Relaxed structures: NbCo2Al

In NbCo2Al, one Nb atom in 8 was replaced by Sc or W. All runs used one cell of 32 atoms, in which the atoms and the lattice relaxed.

Sc substituting for Nb in NbCo2Al (Fm-3m), 1 in 8, spin-polarized, relaxed in r2SCAN:
{"group": "Fm-3m", "cell": {"a": 11.875}, "sites": [["Al", "8c", 0.25, 0.25, 0.25], ["Al", "24e", 0, 0, 0.2496], ["Co", "32f", 0.125, 0.125, 0.375], ["Co", "32f", 0.1277, 0.1277, 0.1277], ["Nb", "4b", 0, 0, 0.5], ["Nb", "24d", 0, 0.25, 0.25], ["Sc", "4a", 0, 0, 0]]}

Sc substituting for Nb in NbCo2Al (Fm-3m), 1 in 8, spin-polarized, relaxed in PBEsol:
{"group": "Fm-3m", "cell": {"a": 11.794}, "sites": [["Al", "8c", 0.25, 0.25, 0.25], ["Al", "24e", 0, 0, 0.2496], ["Co", "32f", 0.1249, 0.1249, 0.3751], ["Co", "32f", 0.1278, 0.1278, 0.1278], ["Nb", "4b", 0, 0, 0.5], ["Nb", "24d", 0, 0.25, 0.25], ["Sc", "4a", 0, 0, 0]]}

W substituting for Nb in NbCo2Al (Fm-3m), 1 in 8, spin-polarized, relaxed in r2SCAN:
{"group": "Fm-3m", "cell": {"a": 11.854}, "sites": [["Al", "8c", 0.25, 0.25, 0.25], ["Al", "24e", 0, 0, 0.2496], ["Co", "32f", 0.1232, 0.1232, 0.1232], ["Co", "32f", 0.125, 0.125, 0.375], ["Nb", "4b", 0, 0, 0.5], ["Nb", "24d", 0, 0.25, 0.25], ["W", "4a", 0, 0, 0]]}

W substituting for Nb in NbCo2Al (Fm-3m), 1 in 8, spin-polarized, relaxed in PBEsol:
{"group": "Fm-3m", "cell": {"a": 11.776}, "sites": [["Al", "8c", 0.25, 0.25, 0.25], ["Al", "24e", 0, 0, 0.2496], ["Co", "32f", 0.1233, 0.1233, 0.1233], ["Co", "32f", 0.125, 0.125, 0.375], ["Nb", "4b", 0, 0, 0.5], ["Nb", "24d", 0, 0.25, 0.25], ["W", "4a", 0, 0, 0]]}
